Computed properties of CaSc2O4 (P21/m)

This crystal was derived from CaAl2O4 (P21/m) by replacing Al by Sc.

Method
The geometry is from r2SCAN (our DFT code, 500 eV cutoff) under symmetry constraints. Single-point runs followed with the hybrid HSE06 (VASP). Values from PBEsol (our DFT code) and the machine-learned potential MACE-MPA-0 follow a separate relaxation.

Computing times, on virtual CPUs of a shared AMD EPYC server
Method | k-points | One run
r2SCAN (our DFT code) | 5×7×4 | 71 s on 1 CPU
PBEsol (our DFT code) | 5×7×4 | 45 s on 1 CPU
LMBJ (VASP) | 5×7×4 | not given
HSE06 (VASP) | 3×4×2 | not given
HSE06+BSE (VASP) | 4×6×3 | not given
MACE-MPA-0 | n/a | under 1 s on 1 CPU
One run is the wall time to compute the 14-atom cell from scratch, at fixed geometry with those k-points, plus any analysis of its bands, orbitals and charges, which differs between methods. The time of a method with +BSE in its name includes its semilocal bands and screening, but not the run whose gap it borrows.

Structure
data_CaSc2O4
_symmetry_space_group_name_H-M 'P21/m'
_symmetry_Int_Tables_number 11
_cell_length_a 6.091
_cell_length_b 4.09
_cell_length_c 7.508
_cell_angle_alpha 90
_cell_angle_beta 102.49
_cell_angle_gamma 90
loop_
_atom_site_label
_atom_site_fract_x
_atom_site_fract_y
_atom_site_fract_z
O1 0.0316 0.75 0.6742
O2 0.1455 0.75 0.0814
O3 0.4537 0.25 0.3256
O4 0.6429 0.75 0.0702
Sc1 0.6585 0.25 0.1376
Sc2 0.1605 0.25 0.1229
Ca1 0.2283 0.75 0.4329

Properties
Property | r2SCAN | HSE06 | PBEsol | MACE-MPA-0
Band gap (eV) | 4.45 | 5.67 | 3.87 | n/a
Formation energy (eV/atom) | −3.628 | n/a | −3.418 | −3.480
Volume per atom (Å³) | 13.04 | n/a | 12.85 | 13.40
Mean static permittivity | 16.9 | n/a | 18.4 | n/a
Bulk modulus (GPa) | n/a | n/a | 125 | 116
Harmonic-mean electron mass (m_e) | 1.353 | n/a | 1.263 | n/a
Mean electronic permittivity | 3.86 | n/a | 4.22 | n/a
Shear modulus (GPa) | n/a | n/a | 40 | 39
Debye temperature from elasticity (K) | n/a | n/a | 477 | 474

In r2SCAN the gap is direct; the valence edge is mainly O p; the conduction edge is mainly Sc d. Excitons were added by the Bethe-Salpeter equation (HSE06+BSE, in VASP), on r2SCAN bands moved rigidly to the gap of HSE06. In tests, such excitons' binding energies lay 10 to 90% above those of published calculations. The ions are held still. In a polar crystal their screening weakens the real binding, at times severalfold if it is well under 1 eV. The equation's k-mesh and limited bands can put its refractive index 5% off, or 10% near the absorption edge. HSE06's gap is often 1 to 3 eV too narrow in a wide-gap crystal, and about 1 eV in a thin film, which puts the excitons too low by as much, and an index up to 15% too high. In HSE06+BSE, the lowest direct exciton's binding energy is 0.87 eV and the mean refractive index at 589 nm is 2.01. The binding energy counts from the smallest direct gap, and that exciton is dark or weak.

Stability
At 0 K, r2SCAN finds no imaginary vibration at the zone centre.